Relaxed structures: Cd3Zn3TeS3Se2

In Cd3Zn3TeS3Se2, every Zn atom was replaced by Mg, Cu or Hg. Each began in the structure of Cd3Zn3TeS3Se2, and the atoms and the lattice relaxed within its symmetry.

Cd3Mg3TeS3Se2 (Cm), relaxed in PBEsol:
{"group": "Cm", "cell": {"a": 18.266, "b": 4.221, "c": 8.42, "beta": 103.5}, "sites": [["Cd", "2a", 0.1598, 0.5, 0.8236], ["Cd", "2a", 0.3349, 0, 0.6617], ["Cd", "2a", 0.4985, 0.5, 0.5003], ["Mg", "2a", 0.0075, 0, 0.0001], ["Mg", "2a", 0.1522, 0.5, 0.3387], ["Mg", "2a", 0.3474, 0, 0.1773], ["S", "2a", 0.0792, 0, 0.2899], ["S", "2a", 0.0797, 0, 0.7876], ["S", "2a", 0.4197, 0, 0.4606], ["Se", "2a", 0.2466, 0.5, 0.6162], ["Se", "2a", 0.4247, 0, 0.9588], ["Te", "2a", 0.2499, 0.5, 0.1352]]}

Cd3Cu3TeS3Se2 (Cm), relaxed in PBEsol:
{"group": "Cm", "cell": {"a": 17.479, "b": 3.943, "c": 8.066, "beta": 102.13}, "sites": [["Cd", "2a", 0.0085, 0, 0.4883], ["Cd", "2a", 0.1569, 0.5, 0.8316], ["Cd", "2a", 0.3375, 0, 0.6722], ["Cu", "2a", 0.0032, 0, 0.0125], ["Cu", "2a", 0.1502, 0.5, 0.3204], ["Cu", "2a", 0.3484, 0, 0.1881], ["S", "2a", 0.0682, 0, 0.8004], ["S", "2a", 0.0895, 0, 0.2641], ["S", "2a", 0.4188, 0, 0.4506], ["Se", "2a", 0.2372, 0.5, 0.5938], ["Se", "2a", 0.4236, 0, 0.9817], ["Te", "2a", 0.2578, 0.5, 0.1463]]}

Cd3Hg3TeS3Se2 (Cm), relaxed in PBEsol:
{"group": "Cm", "cell": {"a": 18.574, "b": 4.279, "c": 8.545, "beta": 103.23}, "sites": [["Cd", "2a", 0.1584, 0.5, 0.8142], ["Cd", "2a", 0.3353, 0, 0.6621], ["Cd", "2a", 0.4973, 0.5, 0.5025], ["Hg", "2a", 0.0083, 0, 0.0006], ["Hg", "2a", 0.1555, 0.5, 0.3376], ["Hg", "2a", 0.3447, 0, 0.1817], ["S", "2a", 0.0771, 0, 0.2972], ["S", "2a", 0.0824, 0, 0.7818], ["S", "2a", 0.4214, 0, 0.4692], ["Se", "2a", 0.2505, 0.5, 0.6229], ["Se", "2a", 0.4219, 0, 0.9563], ["Te", "2a", 0.2473, 0.5, 0.124]]}
